Relaxed structures: LaNbO4

Films of LaNbO4 with (110) faces were cut to different thicknesses. Each has the bulk's composition, and bare surfaces. The in-plane lattice was held at the bulk's, and all atoms relaxed.

The (110) surface of LaNbO4 (C2/c), 4.9 Å film, relaxed in HSE06:
12
Lattice="5.2572 0.0514 0 -2.5527 6.3854 0 0 0 16.6545" pbc="T T F"
O 1.224 1.307 6.07
O 2.202 4.247 6.051
Nb 1.327 2.915 6.945
La -1.415 5.601 6.953
O -0.423 3.429 7.425
O 0.705 6.102 8.07
O 2.053 2.642 8.584
O -2.077 5.264 9.23
La -1.085 3.091 9.702
Nb 1.431 5.829 9.709
O 4.086 1.051 10.584
O 0.555 4.497 10.604

The (110) surface of LaNbO4 (C2/c), 4.9 Å film, relaxed in PBEsol:
12
Lattice="5.1505 0.0912 0 -2.4518 6.3038 0 0 0 16.6545" pbc="T T F"
O 2.171 4.28 5.988
O 1.268 1.317 6.061
Nb 1.308 2.947 6.91
La -1.427 5.576 6.996
O -0.479 3.388 7.343
O 0.801 5.971 8.049
O 1.967 2.709 8.605
O -1.903 5.201 9.311
La -0.955 3.013 9.658
Nb 1.461 5.733 9.744
O 3.952 1.06 10.593
O 0.597 4.401 10.666

The (110) surface of LaNbO4 (C2/c), 4.9 Å film, relaxed in r2SCAN:
12
Lattice="5.2488 0.0602 0 -2.538 6.3835 0 0 0 16.6545" pbc="T T F"
O 1.242 1.328 6.047
O 2.198 4.283 6.039
Nb 1.319 2.94 6.935
La -1.418 5.627 6.961
O -0.452 3.431 7.394
O 0.75 6.097 8.053
O 2.018 2.655 8.601
O -2.029 5.261 9.26
La -1.063 3.064 9.694
Nb 1.448 5.812 9.72
O 4.063 1.041 10.607
O 0.57 4.469 10.615

The (110) surface of LaNbO4 (C2/c), 9.8 Å film, relaxed in HSE06:
24
Lattice="5.2572 0.0514 0 -2.5527 6.3854 0 0 0 21.5311" pbc="T T F"
O 2.275 3.301 6.338
La -1.442 5.12 6.695
O 0.45 0.949 6.892
O 3.034 0.072 7.199
Nb 1.293 2.425 7.59
O -0.113 3.616 7.942
O 2.603 5.106 8.633
Nb 3.851 0.064 8.834
O 2.325 2.078 9.148
O -0.401 1.35 9.731
O 0.061 5.748 9.994
La -1.255 3.609 10.178
La 1.361 1.006 11.353
O 2.749 5.303 11.537
O 0.507 3.264 11.8
O 3.039 2.588 12.383
Nb 1.512 4.602 12.697
O 0.207 5.946 12.898
O 0.219 0.999 13.589
Nb 4.071 2.241 13.942
O 2.329 4.594 14.332
O -0.344 3.666 14.64
La -1.005 5.88 14.836
O 3.089 1.365 15.193

The (110) surface of LaNbO4 (C2/c), 9.8 Å film, relaxed in PBEsol:
24
Lattice="5.1505 0.0912 0 -2.4518 6.3038 0 0 0 21.5311" pbc="T T F"
O 2.058 3.058 6.351
La -1.574 4.903 6.709
O -0.053 0.766 7.013
O 2.481 0.267 7.263
Nb 1.149 2.128 7.628
O -0.185 3.485 7.918
O 2.416 5.017 8.606
Nb 3.682 0.206 8.743
O 2.295 2.045 9.188
O -0.336 1.331 9.693
O 0.09 5.705 9.973
La -1.222 3.594 10.152
La 1.362 0.976 11.379
O 2.748 5.26 11.558
O 0.475 3.24 11.838
O 2.995 2.617 12.343
Nb 1.607 4.456 12.788
O 0.422 5.948 12.925
O 0.324 1.085 13.613
Nb 4.14 2.534 13.903
O 2.808 4.394 14.269
O 0.192 3.805 14.518
La -0.738 5.972 14.822
O 3.232 1.603 15.18

The (110) surface of LaNbO4 (C2/c), 9.8 Å film, relaxed in r2SCAN:
24
Lattice="5.2488 0.0602 0 -2.538 6.3835 0 0 0 21.5311" pbc="T T F"
O 2.201 3.187 6.33
La -1.497 5.051 6.68
O 0.249 0.856 6.983
O 2.851 0.133 7.195
Nb 1.233 2.319 7.611
O -0.139 3.582 7.93
O 2.534 5.068 8.606
Nb 3.82 0.1 8.782
O 2.316 2.064 9.167
O -0.391 1.346 9.722
O 0.071 5.753 9.977
La -1.258 3.617 10.177
La 1.372 0.999 11.355
O 2.753 5.307 11.554
O 0.505 3.27 11.809
O 3.046 2.612 12.364
Nb 1.542 4.577 12.749
O 0.291 5.992 12.926
O 0.253 1.035 13.601
Nb 4.129 2.358 13.92
O 2.512 4.544 14.336
O -0.135 3.76 14.548
La -0.927 5.949 14.851
O 3.162 1.489 15.201

The (110) surface of LaNbO4 (C2/c), 14.6 Å film, relaxed in HSE06:
36
Lattice="5.2572 0.0514 0 -2.5527 6.3854 0 0 0 26.4078" pbc="T T F"
O 2.207 3.29 6.288
La -1.524 5.106 6.635
O 0.391 0.94 6.792
O 2.957 0.053 7.179
Nb 1.216 2.404 7.528
O -0.19 3.598 7.876
O 2.523 5.088 8.577
Nb 1.208 6.418 8.815
O 2.232 2.054 9.098
O -0.471 1.327 9.666
O -0.031 5.72 9.984
La -1.36 3.583 10.099
La 1.266 0.956 11.338
O 2.59 5.276 11.458
O 0.376 3.259 11.839
O 3.001 2.551 12.171
Nb 1.38 4.626 12.672
O 0.138 5.958 12.934
O 0.021 0.964 13.473
Nb 4.037 2.348 13.736
O 2.415 4.423 14.237
O -0.217 3.663 14.568
O 2.826 1.698 14.95
La -1.107 5.966 15.07
La 1.519 3.339 16.309
O 0.19 1.202 16.424
O 0.63 5.595 16.741
O 3.184 4.919 17.31
Nb 4.208 0.555 17.593
O 2.893 1.885 17.83
O 0.349 3.324 18.531
Nb -1.057 4.518 18.88
O 5.012 0.535 19.229
O -0.232 5.981 19.616
La 1.683 1.815 19.772
O 3.209 3.684 20.12

The (110) surface of LaNbO4 (C2/c), 14.6 Å film, relaxed in PBEsol:
36
Lattice="5.1505 0.0912 0 -2.4518 6.3038 0 0 0 26.4078" pbc="T T F"
O 1.881 2.984 6.305
La -1.761 4.836 6.648
O -0.233 0.699 6.956
O 2.293 0.199 7.226
Nb 0.967 2.057 7.58
O -0.367 3.421 7.854
O 2.232 4.952 8.547
Nb 3.503 0.144 8.701
O 2.114 1.981 9.142
O 4.647 1.363 9.63
O -0.077 5.639 9.947
La 3.738 3.624 10.083
La 1.189 0.902 11.352
O 2.522 5.213 11.459
O 0.217 3.191 11.879
O 2.798 2.582 12.183
Nb 1.374 4.486 12.713
O 0.186 5.893 12.929
O 0.023 0.963 13.479
Nb 3.985 2.461 13.695
O 2.561 4.365 14.225
O -0.008 3.665 14.529
O 2.837 1.734 14.949
La -0.98 5.954 15.055
La 1.621 3.324 16.325
O 0.286 1.217 16.461
O 0.712 5.584 16.778
O 3.246 4.966 17.266
Nb 4.309 0.5 17.707
O 3.128 1.995 17.861
O 0.576 3.435 18.554
Nb -0.758 4.799 18.828
O 0.368 0.353 19.182
O 0.442 6.157 19.452
La 1.97 2.02 19.759
O 3.479 3.963 20.103

The (110) surface of LaNbO4 (C2/c), 14.6 Å film, relaxed in r2SCAN:
36
Lattice="5.2488 0.0602 0 -2.538 6.3835 0 0 0 26.4078" pbc="T T F"
O 2.102 3.143 6.278
La -1.611 5.013 6.611
O 0.144 0.82 6.892
O 2.731 0.101 7.165
Nb 1.124 2.27 7.55
O -0.244 3.545 7.856
O 2.423 5.034 8.537
Nb 3.705 0.059 8.746
O 2.198 2.022 9.119
O -0.485 1.312 9.645
O -0.033 5.709 9.956
La -1.384 3.577 10.089
La 1.254 0.94 11.333
O 2.584 5.273 11.446
O 0.332 3.248 11.846
O 2.956 2.568 12.172
Nb 1.383 4.604 12.678
O 0.153 5.964 12.93
O 0.017 0.961 13.477
Nb 4.036 2.381 13.73
O 2.464 4.417 14.235
O -0.162 3.677 14.562
O 2.835 1.712 14.962
La -1.083 5.985 15.075
La 1.554 3.348 16.319
O 0.203 1.215 16.452
O 0.656 5.613 16.763
O 3.221 4.963 17.289
Nb 4.252 0.543 17.662
O 2.996 1.951 17.871
O 0.415 3.38 18.552
Nb -0.954 4.654 18.858
O -0.023 0.44 19.243
O 0.026 6.105 19.515
La 1.782 1.911 19.797
O 3.317 3.842 20.13
